Computed properties of Ru4Pd4Ni (I4/mmm)

This crystal was derived from Fe4Pd4Ni (I4/mmm) by replacing Fe by Ru.

We optimised the atoms and lattice with plane-wave PBEsol in Quantum ESPRESSO, keeping the symmetry. For comparison we relaxed it with the machine-learned potential MACE-MPA-0.

Computing times, on virtual CPUs of a shared AMD EPYC server
Method | k-points | One run
PBEsol (Quantum ESPRESSO) | 9×9×9 | 4.7 min on 8 CPUs
r2SCAN (VASP) | 9×9×9 | not given
MACE-MPA-0 | n/a | under 1 s on 1 CPU
PBEsol+DMFT (w2dynamics) | 10×10×10 | not given
One run is the wall time to compute the 9-atom cell from scratch, at fixed geometry with those k-points, plus any analysis of its bands, orbitals and charges, which differs between methods. DMFT's k-points and times are for primitive cells, which can have fewer atoms, and one run covers its bands and all the iterations of its loop.

The properties listed below are for a state with no moment on Ni. The density of states is a broadened average over interpolated bands, and can be 20% or more from the value at the Fermi level itself.

Property | PBEsol | MACE-MPA-0
Formation energy (eV/atom) | 0.156 | 0.148
Volume per atom (Å³) | 13.65 | 14.31
Bulk modulus (GPa) | n/a | 193
Density of states at E_F (states/eV per atom) | 1.43 | n/a

It has no band gap in PBEsol, and the states at the Fermi level are mainly Ru d and Pd d. The hybrid HSE06 in the program VASP has no result, as it failed a test of convergence. Dynamical mean-field theory (PBEsol+DMFT in w2dynamics; U = 8.5 eV and J = 0.93 eV on Ni d; U = 5.1 eV and J = 0.7 eV on Pd d; U = 4.7 eV and J = 0.62 eV on Ru d) describes the paramagnet at 600 K. Such results depend on U and J. The paramagnet is a Fermi liquid. It has a mass enhancement of 1.4 and no large unscreened d moment.

At 0 K, MACE-MPA-0 finds no imaginary vibration in a supercell of 72 atoms. In PBEsol it is unstable against its elements.

data_Ru4Pd4Ni
_symmetry_space_group_name_H-M 'I4/mmm'
_symmetry_Int_Tables_number 139
_cell_length_a 8.091
_cell_length_b 8.091
_cell_length_c 3.754
_cell_angle_alpha 90
_cell_angle_beta 90
_cell_angle_gamma 90
loop_
_atom_site_label
_atom_site_fract_x
_atom_site_fract_y
_atom_site_fract_z
Ru1 0 0.3444 0
Ni1 0 0 0
Pd1 0.3347 0.3347 0